Relaxed structures: PtGa

In PtGa, one Ga atom in 16 was replaced by Si, Cd or Hg. All runs used one cell of 32 atoms, in which the atoms and the lattice relaxed.

PtGa (P213), relaxed in PBE (VASP):
{"group": "P2_13", "cell": {"a": 4.972}, "sites": [["Ga", "4a", 0.1571, 0.8429, 0.3429], ["Pt", "4a", 0.147, 0.647, 0.853]]}

Si substituting for Ga in PtGa (P213), 1 in 16, relaxed in PBE (VASP):
{"group": "R3", "cell": {"a": 14.063, "c": 8.572}, "sites": [["Ga", "9b", 0.0016, 0.5021, 0.0921], ["Ga", "9b", 0.0205, 0.6344, 0.6352], ["Ga", "9b", 0.0214, 0.1347, 0.6355], ["Ga", "9b", 0.0295, 0.2204, 0.9676], ["Ga", "9b", 0.1867, 0.4668, 0.97], ["Pt", "3a", 0, 0, 0.3941], ["Pt", "9b", 0.0014, 0.5015, 0.3978], ["Pt", "9b", 0.0483, 0.8548, 0.1966], ["Pt", "9b", 0.0506, 0.3493, 0.2015], ["Pt", "9b", 0.1296, 0.1144, 0.8733], ["Pt", "9b", 0.1505, 0.7015, 0.2016], ["Si", "3a", 0, 0, 0.0923]]}

Cd substituting for Ga in PtGa (P213), 1 in 16, relaxed in PBE (VASP):
{"group": "R3", "cell": {"a": 14.051, "c": 8.738}, "sites": [["Cd", "3a", 0, 0, 0.0928], ["Ga", "9b", 0.0218, 0.1384, 0.6357], ["Ga", "9b", 0.0236, 0.6371, 0.6373], ["Ga", "9b", 0.0332, 0.2176, 0.9695], ["Ga", "9b", 0.1646, 0.3342, 0.4282], ["Ga", "9b", 0.1904, 0.4713, 0.9694], ["Pt", "3a", 0, 0, 0.4099], ["Pt", "9b", 0.0472, 0.3459, 0.2009], ["Pt", "9b", 0.0514, 0.8422, 0.2073], ["Pt", "9b", 0.1371, 0.1212, 0.8552], ["Pt", "9b", 0.1524, 0.7004, 0.1984], ["Pt", "9b", 0.1671, 0.3359, 0.7306]]}

Hg substituting for Ga in PtGa (P213), 1 in 16, relaxed in PBE (VASP):
{"group": "R3", "cell": {"a": 14.061, "c": 8.759}, "sites": [["Ga", "9b", 0.0218, 0.1386, 0.6351], ["Ga", "9b", 0.0241, 0.6374, 0.6381], ["Ga", "9b", 0.0338, 0.2184, 0.9692], ["Ga", "9b", 0.1641, 0.334, 0.4288], ["Ga", "9b", 0.1905, 0.471, 0.9699], ["Hg", "3a", 0, 0, 0.0907], ["Pt", "3a", 0, 0, 0.4103], ["Pt", "9b", 0.0474, 0.3454, 0.2015], ["Pt", "9b", 0.0513, 0.8406, 0.2089], ["Pt", "9b", 0.1381, 0.1223, 0.8526], ["Pt", "9b", 0.1526, 0.7002, 0.1985], ["Pt", "9b", 0.167, 0.3366, 0.7304]]}
